Relaxed structures: CsO4Cl

In CsO4Cl, every Cs atom was replaced by Li, Na, K or Rb. Each began in the structure of CsO4Cl, and the atoms and the lattice relaxed within its symmetry.

CsO4Cl (P42/nmc), relaxed in PBEsol (VASP):
{"group": "P4_2/nmc", "origin": 2, "cell": {"a": 5.533, "c": 7.726}, "sites": [["Cl", "2b", 0.25, 0.75, 0.75], ["Cs", "2a", 0.25, 0.75, 0.25], ["O", "8g", 0.0347, 0.75, 0.8588]]}

NaO4Cl (P42/nmc), unstable to distortion according to a learned potential, relaxed in PBEsol (VASP):
{"group": "P4_2/nmc", "origin": 2, "cell": {"a": 5.247, "c": 6.156}, "sites": [["Cl", "2b", 0.25, 0.75, 0.75], ["Na", "2a", 0.25, 0.75, 0.25], ["O", "8g", 0.0241, 0.75, 0.8879]]}

KO4Cl (P42/nmc), unstable to distortion according to a learned potential, relaxed in PBEsol (VASP):
{"group": "P4_2/nmc", "origin": 2, "cell": {"a": 5.235, "c": 7.008}, "sites": [["Cl", "2b", 0.25, 0.75, 0.75], ["K", "2a", 0.25, 0.75, 0.25], ["O", "8g", 0.0226, 0.75, 0.87]]}

RbO4Cl (P42/nmc), held on the lattice of CsO4Cl, relaxed in PBEsol (VASP):
{"group": "P4_2/nmc", "origin": 2, "cell": {"a": 5.533, "c": 7.726}, "sites": [["Cl", "2b", 0.25, 0.75, 0.75], ["O", "8g", 0.0345, 0.75, 0.859], ["Rb", "2a", 0.25, 0.75, 0.25]]}
